Relaxed structures: C8H4N2S2

Hydrostatic pressure was applied to C8H4N2S2. The atoms and the lattice relaxed at each pressure.

C8H4N2S2 (P21/c), relaxed in r2SCAN+D3(BJ) (our DFT code):
{"group": "P2_1/c", "cell": {"a": 3.837, "b": 15.945, "c": 6.98, "beta": 120.53}, "sites": [["C", "4e", 0.1811, 0.0311, 0.2903], ["C", "4e", 0.1818, 0.7016, 0.9173], ["C", "4e", 0.2027, 0.5525, 0.8492], ["C", "4e", 0.4831, 0.0841, 0.4433], ["H", "4e", 0.0592, 0.5558, 0.3657], ["H", "4e", 0.0931, 0.7332, 0.4004], ["N", "4e", 0.492, 0.6689, 0.0881], ["S", "4e", 0.1165, 0.1342, 0.8018]]}

C8H4N2S2 (P21/c), relaxed in rVV10 (our DFT code):
{"group": "P2_1/c", "cell": {"a": 3.824, "b": 16.114, "c": 6.972, "beta": 121.17}, "sites": [["C", "4e", 0.1753, 0.0308, 0.2869], ["C", "4e", 0.1787, 0.7012, 0.9151], ["C", "4e", 0.1983, 0.5525, 0.846], ["C", "4e", 0.4819, 0.0838, 0.4429], ["H", "4e", 0.0695, 0.5554, 0.372], ["H", "4e", 0.0875, 0.734, 0.3971], ["N", "4e", 0.4943, 0.6683, 0.0892], ["S", "4e", 0.1264, 0.1341, 0.8094]]}

C8H4N2S2 (P21/c), relaxed in r2SCAN+rVV10 (VASP):
{"group": "P2_1/c", "cell": {"a": 3.798, "b": 15.881, "c": 6.893, "beta": 120.06}, "sites": [["C", "4e", 0.179, 0.0312, 0.2888], ["C", "4e", 0.1806, 0.7026, 0.9175], ["C", "4e", 0.2011, 0.5529, 0.8487], ["C", "4e", 0.4827, 0.0845, 0.4424], ["H", "4e", 0.0637, 0.5559, 0.3684], ["H", "4e", 0.0912, 0.7318, 0.4003], ["N", "4e", 0.4929, 0.6697, 0.0898], ["S", "4e", 0.1181, 0.1349, 0.8021]]}

C8H4N2S2 (P21/c), at 2 GPa, relaxed in r2SCAN+D3(BJ) (our DFT code):
{"group": "P2_1/c", "cell": {"a": 3.639, "b": 15.819, "c": 6.623, "beta": 119.6}, "sites": [["C", "4e", 0.1692, 0.0306, 0.281], ["C", "4e", 0.1747, 0.7033, 0.9182], ["C", "4e", 0.1931, 0.5534, 0.8444], ["C", "4e", 0.4814, 0.0844, 0.4387], ["H", "4e", 0.0816, 0.555, 0.3813], ["H", "4e", 0.0832, 0.7311, 0.4013], ["N", "4e", 0.4939, 0.6696, 0.0958], ["S", "4e", 0.1335, 0.1363, 0.8114]]}

C8H4N2S2 (P21/c), at 2 GPa, relaxed in rVV10 (our DFT code):
{"group": "P2_1/c", "cell": {"a": 3.651, "b": 15.934, "c": 6.659, "beta": 120.16}, "sites": [["C", "4e", 0.1661, 0.0307, 0.2795], ["C", "4e", 0.1681, 0.703, 0.9168], ["C", "4e", 0.1891, 0.5532, 0.8425], ["C", "4e", 0.4827, 0.0843, 0.439], ["H", "4e", 0.073, 0.7316, 0.399], ["H", "4e", 0.087, 0.5553, 0.3842], ["N", "4e", 0.4916, 0.6694, 0.0961], ["S", "4e", 0.1433, 0.1359, 0.8163]]}

C8H4N2S2 (P21/c), at 2 GPa, relaxed in r2SCAN+rVV10 (VASP):
{"group": "P2_1/c", "cell": {"a": 3.616, "b": 15.789, "c": 6.58, "beta": 119.3}, "sites": [["C", "4e", 0.1673, 0.0307, 0.2804], ["C", "4e", 0.1748, 0.7039, 0.9174], ["C", "4e", 0.1922, 0.5536, 0.844], ["C", "4e", 0.4807, 0.0847, 0.4386], ["H", "4e", 0.0832, 0.7302, 0.3999], ["H", "4e", 0.0856, 0.5552, 0.3824], ["N", "4e", 0.4955, 0.6702, 0.0962], ["S", "4e", 0.1337, 0.1366, 0.8115]]}

C8H4N2S2 (P21/c), at 4 GPa, relaxed in r2SCAN+D3(BJ) (our DFT code):
{"group": "P2_1/c", "cell": {"a": 3.525, "b": 15.724, "c": 6.434, "beta": 118.98}, "sites": [["C", "4e", 0.1616, 0.0305, 0.2765], ["C", "4e", 0.1721, 0.7045, 0.917], ["C", "4e", 0.1878, 0.5539, 0.8415], ["C", "4e", 0.4797, 0.0848, 0.437], ["H", "4e", 0.0797, 0.7295, 0.3994], ["H", "4e", 0.0962, 0.5549, 0.3885], ["N", "4e", 0.4963, 0.6704, 0.0985], ["S", "4e", 0.1424, 0.1374, 0.8173]]}

C8H4N2S2 (P21/c), at 4 GPa, relaxed in rVV10 (our DFT code):
{"group": "P2_1/c", "cell": {"a": 3.541, "b": 15.851, "c": 6.475, "beta": 119.52}, "sites": [["C", "4e", 0.1591, 0.0304, 0.275], ["C", "4e", 0.1658, 0.704, 0.9172], ["C", "4e", 0.1842, 0.5537, 0.8402], ["C", "4e", 0.4811, 0.0845, 0.4367], ["H", "4e", 0.0699, 0.7302, 0.3992], ["H", "4e", 0.1005, 0.5549, 0.3914], ["N", "4e", 0.4939, 0.6699, 0.1], ["S", "4e", 0.1511, 0.1371, 0.821]]}

C8H4N2S2 (P21/c), at 4 GPa, relaxed in r2SCAN+rVV10 (VASP):
{"group": "P2_1/c", "cell": {"a": 3.511, "b": 15.704, "c": 6.403, "beta": 118.73}, "sites": [["C", "4e", 0.1602, 0.0305, 0.276], ["C", "4e", 0.1728, 0.7049, 0.9167], ["C", "4e", 0.1874, 0.5541, 0.8414], ["C", "4e", 0.479, 0.0849, 0.4368], ["H", "4e", 0.0803, 0.7288, 0.3984], ["H", "4e", 0.0993, 0.555, 0.3894], ["N", "4e", 0.498, 0.6708, 0.099], ["S", "4e", 0.1414, 0.1377, 0.817]]}

C8H4N2S2 (P21/c), at 6 GPa, relaxed in r2SCAN+D3(BJ) (our DFT code):
{"group": "P2_1/c", "cell": {"a": 3.445, "b": 15.654, "c": 6.301, "beta": 118.53}, "sites": [["C", "4e", 0.1562, 0.0304, 0.2731], ["C", "4e", 0.1694, 0.7052, 0.9164], ["C", "4e", 0.1837, 0.5542, 0.8395], ["C", "4e", 0.479, 0.085, 0.4356], ["H", "4e", 0.0761, 0.7285, 0.3982], ["H", "4e", 0.1065, 0.5548, 0.3938], ["N", "4e", 0.4971, 0.6708, 0.1007], ["S", "4e", 0.1491, 0.1381, 0.8215]]}

C8H4N2S2 (P21/c), at 6 GPa, relaxed in rVV10 (our DFT code):
{"group": "P2_1/c", "cell": {"a": 3.46, "b": 15.782, "c": 6.344, "beta": 119.03}, "sites": [["C", "4e", 0.1536, 0.0303, 0.2719], ["C", "4e", 0.1646, 0.7048, 0.9171], ["C", "4e", 0.1806, 0.5541, 0.8386], ["C", "4e", 0.4798, 0.0847, 0.4352], ["H", "4e", 0.0684, 0.7291, 0.3987], ["H", "4e", 0.1111, 0.5547, 0.3963], ["N", "4e", 0.496, 0.6703, 0.1025], ["S", "4e", 0.1566, 0.138, 0.8245]]}

C8H4N2S2 (P21/c), at 6 GPa, relaxed in r2SCAN+rVV10 (VASP):
{"group": "P2_1/c", "cell": {"a": 3.431, "b": 15.641, "c": 6.276, "beta": 118.28}, "sites": [["C", "4e", 0.155, 0.0304, 0.2728], ["C", "4e", 0.1701, 0.7056, 0.9161], ["C", "4e", 0.1835, 0.5544, 0.8395], ["C", "4e", 0.4782, 0.0851, 0.4354], ["H", "4e", 0.0768, 0.7279, 0.3973], ["H", "4e", 0.1095, 0.5549, 0.3944], ["N", "4e", 0.4988, 0.6712, 0.1013], ["S", "4e", 0.1479, 0.1384, 0.8211]]}
